Computed properties of Mg2Co3Ni3C2 (P4mm)

Mg2Co3Ni3C2 was derived from Mg2Co3Ni3C2 (P-4m2; itself made from MgCNi3 by substitution) by rearranging the Co and Ni atoms into a pattern of space group P4mm.

Method
The geometry is from LDA (VASP, 520 eV cutoff) under symmetry constraints. Values from the machine-learned potential MACE-MPA-0 follow a separate relaxation.

Computing times, on virtual CPUs of a shared server
Method | k-points | One run
LDA (VASP) | 9×9×4 | 2.5 min on 1 CPU
r2SCAN (VASP) | 9×9×4 | 3.7 min on 4 CPUs
MACE-MPA-0 | n/a | under 1 s on 1 CPU
One run is the wall time to compute the 10-atom cell from scratch, at fixed geometry with those k-points, plus any analysis of its bands, orbitals and charges, which differs between methods.

The density of states is a broadened average over interpolated bands, and can be 20% or more from the value at the Fermi level itself. The properties listed below are for a state with no moment on Co or Ni. The formation energy's elemental references include diamond-cubic C.

Structure
The crystal is tetragonal (P4mm). Its primitive cell in POSCAR format:
Mg2Co3Ni3C2
1.0
-3.7133 0 0
0 -3.7133 0
0 0 7.434
C Mg Co Ni
2 2 3 3
Direct
0.5 0.5 0.2515
0.5 0.5 0.7521
0 0 0.0025
0 0 0.4941
0.5 0.5 0.9977
0 0.5 0.2426
0.5 0 0.2426
0.5 0 0.7557
0.5 0.5 0.5035
0 0.5 0.7557

Properties
Formation energy (eV/atom): LDA gives −0.193, MACE-MPA-0 gives −0.115
Volume per atom (Å³): LDA gives 10.25, MACE-MPA-0 gives 10.88
Bulk modulus (GPa): MACE-MPA-0 gives 160
Density of states at E_F (states/eV per atom): LDA gives 0.62

It has no band gap in LDA, and the states at the Fermi level are mainly Co d and Ni d.

Stability
At 0 K, MACE-MPA-0 finds no imaginary vibration in a supercell of 40 atoms.